Relaxed structures: CoPt2Cu

Films of CoPt2Cu with (110) faces were cut to different thicknesses. Each has the bulk's composition, and bare surfaces. Indices refer to the conventional cell of the ordered crystal (Pmmm). On the tetragonal axes of the simpler crystal in which Co and Cu aren't told apart, (110) is of the type {101}. The in-plane lattice was held at the bulk's, and all atoms relaxed.

The (110) surface of CoPt2Cu (Pmmm), 4.3 Å film, spin-polarized, relaxed in PBEsol:
8
Lattice="5.4106 0 0 0 4.4915 0 0 0 15.16" pbc="T T F"
Cu 0 0.602 6.482
Pt 1.36 2.879 6.501
Pt 4.051 2.879 6.501
Co 2.705 0.586 6.618
Co 2.705 3.503 8.542
Pt 1.36 1.211 8.66
Pt 4.051 1.211 8.66
Cu 0 3.488 8.678

The (110) surface of CoPt2Cu (Pmmm), 6.5 Å film, spin-polarized, relaxed in PBEsol:
12
Lattice="5.4106 0 0 0 4.4915 0 0 0 17.3201" pbc="T T F"
Cu 0 0.573 6.464
Pt 1.363 2.849 6.523
Pt 4.048 2.849 6.523
Co 2.705 0.549 6.601
Pt 1.352 1.229 8.66
Pt 4.059 1.229 8.66
Cu 0 3.475 8.66
Co 2.705 3.475 8.66
Co 2.705 1.91 10.719
Pt 1.363 4.101 10.797
Pt 4.048 4.101 10.797
Cu 0 1.886 10.856

The (110) surface of CoPt2Cu (Pmmm), 8.6 Å film, spin-polarized, relaxed in PBEsol:
16
Lattice="5.4106 0 0 0 4.4915 0 0 0 19.4801" pbc="T T F"
Cu 0 0.548 6.484
Pt 1.359 2.812 6.51
Pt 4.052 2.812 6.51
Co 2.705 0.526 6.627
Cu 0 3.477 8.634
Co 2.705 3.481 8.605
Pt 1.359 1.232 8.693
Pt 4.052 1.232 8.693
Cu 0 1.842 10.846
Pt 1.359 4.087 10.787
Pt 4.052 4.087 10.787
Co 2.705 1.838 10.875
Co 2.705 0.301 12.853
Cu 0 0.279 12.996
Pt 1.359 2.507 12.97
Pt 4.052 2.507 12.97
